Crystal record: In2Ga3P4Sb (R3m)

The starting structure is that of GaP (F-43m), with 1/5 of the P replaced by Sb and 2/5 of the Ga replaced by In in one ordered arrangement.

Method
r2SCAN: meta-GGA DFT (VASP), gave the structure
HSE06: hybrid DFT (VASP), at the r2SCAN geometry
PBEsol: plane-wave DFT (VASP), relaxed for itself

Computing times, on virtual CPUs of a shared AMD EPYC server
Method | k-points | One run
r2SCAN (VASP) | 7×7×7 | 4.4 min on 2 CPUs
PBEsol (VASP) | 7×7×7 | 4.4 min on 1 CPU
r2SCAN+rVV10 (VASP) | 7×7×7 | 16 min on 1 CPU
MS-PBEl (VASP) | 7×7×7 | 4.9 min on 2 CPUs
HSE06 (VASP) | 4×4×4 | 14 min on 16 CPUs
One run is the wall time to compute the 10-atom cell from scratch, at fixed geometry with those k-points, plus any analysis of its bands, orbitals and charges, which differs between methods.

Spin-orbit coupling is left out of the properties listed below, though the crystal holds Sb. The formation energy's elemental references include orthorhombic P.

Structure
data_In2Ga3P4Sb
_symmetry_space_group_name_H-M 'R3m'
_symmetry_Int_Tables_number 160
_cell_length_a 4.081
_cell_length_b 4.081
_cell_length_c 50.133
_cell_angle_alpha 90
_cell_angle_beta 90
_cell_angle_gamma 120
loop_
_atom_site_label
_atom_site_fract_x
_atom_site_fract_y
_atom_site_fract_z
P1 0 0 0.0502
P2 0 0 0.4526
P3 0 0 0.8471
P4 0 0 0.2495
Ga1 0 0 0.0035
Ga2 0 0 0.8001
Ga3 0 0 0.5971
In1 0 0 0.4016
In2 0 0 0.1985
Sb1 0 0 0.6499

In has 4 P at 2.52 to 2.56 Å.

Properties
Method | Band gap (eV) | Formation energy (eV/atom) | Volume per atom (Å³)
r2SCAN | 0.00 | −0.342 | 24.10
HSE06 | 0.34 | n/a | n/a
PBEsol | 0.00 | −0.213 | 23.85

It has no band gap in r2SCAN. The tight-binding model GFN1-xTB has no result, as it failed a test of convergence.

Stability
At 0 K, BEEF-vdW in the program VASP finds no imaginary vibration at the zone centre.